Crystal record: Sn5Ge4Pb (R3m)

This crystal was modelled from Sn5Ge4Si (R3m; itself made from Ge by substitution) by replacing Si by Pb.

How was it computed?
The DFT code relaxed the cell in PBEsol, with the DFT code's soft PAW datasets, plane waves to 420 eV, Gaussian smearing of 0.1 eV. A copy was also relaxed with the machine-learned potential SevenNet-l3i5.

Computing times, on virtual CPUs of a shared Intel Xeon (Granite Rapids) server
Method | k-points | One run
PBEsol | 8×8×2 | 4.2 min on 1 CPU
r2SCAN+SOC | 8×8×2 | 13 min on 4 CPUs
SevenNet-l3i5 | n/a | under 1 s on 1 CPU
One run is the wall time to compute the 10-atom cell from scratch, at fixed geometry with those k-points, plus any analysis of its bands, orbitals and charges, which differs between methods.

The density of states is a broadened average over interpolated bands, and can be 20% or more from the value at the Fermi level itself.

Where are the atoms?
The crystal is trigonal (R3m). Its primitive cell in extended XYZ format, in Å:
10
Lattice="2.1982 -3.8074 0 4.3964 0 0 -2.1982 1.2691 18.217" pbc="T T T"
Pb 0 0 2.425
Ge 2.198 -1.269 16.894
Ge 2.198 -1.269 14.417
Ge 0 0 13.756
Ge 0 0 11.282
Sn 4.396 -2.538 17.736
Sn 4.396 -2.538 10.436
Sn 4.396 -2.538 7.603
Sn 2.198 -1.269 6.499
Sn 2.198 -1.269 3.699

What is known of its stability?
At 0 K, SevenNet-l3i5 finds a vibration that is very soft or unstable. In PBEsol it is unstable against its elements.

What does the calculation predict?
Property | Method and value
Formation energy (eV/atom) | PBEsol gives 0.109, SevenNet-l3i5 gives 0.069
Volume per atom (Å³) | PBEsol gives 30.49, SevenNet-l3i5 gives 31.49
Bulk modulus (GPa) | SevenNet-l3i5 gives 43
Density of states at E_F (states/eV per atom) | PBEsol gives 0.14

It has no band gap in PBEsol.